SnGeSi2O8 (Amm2)

This crystal was modelled from SnGeSi2O8 (Pmmm; itself made from GeO2 by substitution) by rearranging the Si and Ge atoms into a pattern of space group Amm2.

The geometry is from PBE (VASP, 520 eV cutoff) under symmetry constraints. Single-point runs followed with the hybrid PBE0@PBE (GPAW). Values from the machine-learned potential SevenNet-0 follow a separate relaxation.

Computing times, on virtual CPUs of a shared server
Method | k-points | One run
PBE (VASP) | 4×4×4 | not given
r2SCAN (VASP) | 4×4×4 | not given
PBE0@PBE (GPAW) | 2×2×2 | 3.5 min on 4 CPUs
SevenNet-0 | n/a | under 1 s on 1 CPU
One run is the wall time to compute the 24-atom cell from scratch, at fixed geometry with those k-points, plus any analysis of its bands, orbitals and charges, which differs between methods.

Band gap (eV): PBE gives 1.81, PBE0@PBE gives 4.42
Formation energy (eV/atom): PBE gives −1.974, SevenNet-0 gives −2.010
Volume per atom (Å³): PBE gives 9.64, SevenNet-0 gives 9.62
Bulk modulus (GPa): SevenNet-0 gives 240
Harmonic-mean electron mass (m_e): PBE gives 0.291
Harmonic-mean hole mass (m_e): PBE gives 1.49

In PBE the gap is direct in this ordered cell; the valence edge is mainly O p.

At 0 K, SevenNet-0 finds no imaginary vibration at the zone centre. In PBE another ordering, of space group P2/m, lies 10 meV/atom lower.

data_SnGeSi2O8
_symmetry_space_group_name_H-M 'Amm2'
_symmetry_Int_Tables_number 38
_cell_length_a 6.32
_cell_length_b 5.777
_cell_length_c 12.667
_cell_angle_alpha 90
_cell_angle_beta 90
_cell_angle_gamma 90
loop_
_atom_site_label
_atom_site_fract_x
_atom_site_fract_y
_atom_site_fract_z
O1 0 0.2645 0.0981
O2 0.2791 0 0.4944
O3 0.289 0 0.0071
O4 0 0.2412 0.4011
O5 0.5 0.264 0.3396
O6 0.1873 0 0.7526
O7 0.1837 0 0.2469
O8 0.5 0.2682 0.1607
Si1 0 0 0.4993
Ge1 0 0 0.0002
Si2 0 0.254 0.2496
Si3 0.5 0 0.7509
Ge2 0.5 0 0.2489
Sn1 0.5 0.253 0.0001

Si has 6 O at 1.76 to 1.98 Å; Sn has 6 O at 1.98 to 2.04 Å; Ge has 6 O at 1.83 to 2.00 Å.